Relaxed structures: ZrW2

Biaxial strain was applied to ZrW2 in the (001) plane. Positive strain is tensile. The atoms and the rest of the lattice relaxed, so that the only stress is the imposed one.

ZrW2 (Fd-3m), relaxed in revPBE (ABINIT):
{"group": "Fd-3m", "origin": 2, "cell": {"a": 7.681}, "sites": [["W", "16d", 0, 0, 0.5], ["Zr", "8a", 0.125, 0.125, 0.125]]}

ZrW2 (Fd-3m), +0.75% biaxial strain in the (001) plane, relaxed in PBE (GPAW):
{"group": "I4_1/amd", "origin": 2, "cell": {"a": 5.449, "c": 7.59}, "sites": [["W", "8c", 0, 0, 0], ["Zr", "4b", 0, 0.25, 0.375]]}

ZrW2 (Fd-3m), +0.75% biaxial strain in the (001) plane, relaxed in r2SCAN (VASP):
{"group": "I4_1/amd", "origin": 2, "cell": {"a": 5.419, "c": 7.546}, "sites": [["W", "8c", 0, 0, 0], ["Zr", "4b", 0, 0.25, 0.375]]}

ZrW2 (Fd-3m), +1.5% biaxial strain in the (001) plane, relaxed in PBE (GPAW):
{"group": "I4_1/amd", "origin": 2, "cell": {"a": 5.49, "c": 7.53}, "sites": [["W", "8c", 0, 0, 0], ["Zr", "4b", 0, 0.25, 0.375]]}

ZrW2 (Fd-3m), +1.5% biaxial strain in the (001) plane, relaxed in r2SCAN (VASP):
{"group": "I4_1/amd", "origin": 2, "cell": {"a": 5.46, "c": 7.486}, "sites": [["W", "8c", 0, 0, 0], ["Zr", "4b", 0, 0.25, 0.375]]}

ZrW2 (Fd-3m), +2.25% biaxial strain in the (001) plane, relaxed in PBE (GPAW):
{"group": "I4_1/amd", "origin": 2, "cell": {"a": 5.53, "c": 7.471}, "sites": [["W", "8c", 0, 0, 0], ["Zr", "4b", 0, 0.25, 0.375]]}

ZrW2 (Fd-3m), +2.25% biaxial strain in the (001) plane, relaxed in revPBE (ABINIT):
{"group": "I4_1/amd", "origin": 2, "cell": {"a": 5.554, "c": 7.506}, "sites": [["W", "8c", 0, 0, 0], ["Zr", "4b", 0, 0.25, 0.375]]}

ZrW2 (Fd-3m), +2.25% biaxial strain in the (001) plane, relaxed in r2SCAN (VASP):
{"group": "I4_1/amd", "origin": 2, "cell": {"a": 5.5, "c": 7.426}, "sites": [["W", "8c", 0, 0, 0], ["Zr", "4b", 0, 0.25, 0.375]]}

ZrW2 (Fd-3m), +2.25% biaxial strain in the (001) plane, other dimensions held, relaxed in PBE (GPAW):
{"group": "I4_1/amd", "origin": 2, "cell": {"a": 5.53, "c": 7.649}, "sites": [["W", "8c", 0, 0, 0], ["Zr", "4b", 0, 0.25, 0.375]]}

ZrW2 (Fd-3m), +2.25% biaxial strain in the (001) plane, other dimensions held, relaxed in r2SCAN (VASP):
{"group": "I4_1/amd", "origin": 2, "cell": {"a": 5.5, "c": 7.607}, "sites": [["W", "8c", 0, 0, 0], ["Zr", "4b", 0, 0.25, 0.375]]}
